Relaxed structures: Cd2AsCl

Biaxial strain was applied to Cd2AsCl in the (0001) plane. Positive strain is tensile. Indices refer to the conventional cell of the ordered crystal (P3m1). The atoms and the rest of the lattice relaxed, so that the only stress is the imposed one.

Cd2AsCl (P3m1), relaxed in PBE (GPAW):
{"group": "P3m1", "cell": {"a": 4.492, "c": 7.044}, "sites": [["As", "1b", "1/3", "2/3", 0.9019], ["Cd", "1a", 0, 0, 0.9357], ["Cd", "1b", "1/3", "2/3", 0.5372], ["Cl", "1a", 0, 0, 0.3769]]}

Cd2AsCl (P3m1), -2.4% biaxial strain in the (0001) plane, relaxed in PBE (GPAW):
{"group": "P3m1", "cell": {"a": 4.384, "c": 7.217}, "sites": [["As", "1b", "1/3", "2/3", 0.8954], ["Cd", "1a", 0, 0, 0.9414], ["Cd", "1b", "1/3", "2/3", 0.5403], ["Cl", "1a", 0, 0, 0.3747]]}

Cd2AsCl (P3m1), -1.2% biaxial strain in the (0001) plane, relaxed in PBE (GPAW):
{"group": "P3m1", "cell": {"a": 4.438, "c": 7.136}, "sites": [["As", "1b", "1/3", "2/3", 0.8985], ["Cd", "1a", 0, 0, 0.9384], ["Cd", "1b", "1/3", "2/3", 0.5387], ["Cl", "1a", 0, 0, 0.3761]]}

Cd2AsCl (P3m1), +1.2% biaxial strain in the (0001) plane, relaxed in PBE (GPAW):
{"group": "P3m1", "cell": {"a": 4.546, "c": 6.958}, "sites": [["As", "1b", "1/3", "2/3", 0.9044], ["Cd", "1a", 0, 0, 0.9346], ["Cd", "1b", "1/3", "2/3", 0.535], ["Cl", "1a", 0, 0, 0.3777]]}

Cd2AsCl (P3m1), +2.4% biaxial strain in the (0001) plane, relaxed in PBE (GPAW):
{"group": "P3m1", "cell": {"a": 4.6, "c": 6.869}, "sites": [["As", "1b", "1/3", "2/3", 0.9068], ["Cd", "1a", 0, 0, 0.934], ["Cd", "1b", "1/3", "2/3", 0.5324], ["Cl", "1a", 0, 0, 0.3785]]}

Cd2AsCl (P3m1), +2.4% biaxial strain in the (0001) plane, other dimensions held, relaxed in PBE (GPAW):
{"group": "P3m1", "cell": {"a": 4.6, "c": 7.044}, "sites": [["As", "1b", "1/3", "2/3", 0.9027], ["Cd", "1a", 0, 0, 0.9299], ["Cd", "1b", "1/3", "2/3", 0.5376], ["Cl", "1a", 0, 0, 0.3816]]}
